Computed properties of CuAl2SnO6 (P-3m1)

This crystal was derived from ZnAl2SnO6 (P-3m1; itself made from InGaO3 by substitution) by replacing Zn by Cu.

PBE+D3(BJ): plane-wave DFT (VASP), gave the structure

Computing times, on virtual CPUs of a shared server
Method | k-points | One run
PBE+D3(BJ) (VASP) | 13×13×3 | 5.5 min on 4 CPUs
One run is the wall time to compute the 10-atom cell from scratch, at fixed geometry with those k-points, plus any analysis of its bands, orbitals and charges, which differs between methods.

The density of states is a broadened average over interpolated bands, and can be 20% or more from the value at the Fermi level itself. PBE+D3(BJ) often misses the gap of magnetic compounds like this one. The spins were started parallel, and another order may lie lower.

Formation energy (eV/atom): PBE+D3(BJ) gives −1.936
Spin moment per atom (μB): PBE+D3(BJ) gives 0.12
Volume per atom (Å³): PBE+D3(BJ) gives 11.06
Density of states at E_F (states/eV per atom): PBE+D3(BJ) gives 0.31

It has no band gap in PBE+D3(BJ), and the states at the Fermi level are mainly Cu d and O p.

The crystal is trigonal (P-3m1). Its primitive cell in extended XYZ format, in Å:
10
Lattice="1.5634 -2.7078 0 1.5634 2.7078 0 0 0 13.0578" pbc="T T T"
O 1.563 -0.903 5.449
O 1.563 0.903 12.004
O 1.563 0.903 7.609
O 1.563 -0.903 1.054
O 0 0 3.241
O 0 0 9.816
Al 1.563 0.903 10.26
Al 1.563 -0.903 2.798
Cu 0 0 0
Sn 0 0 6.529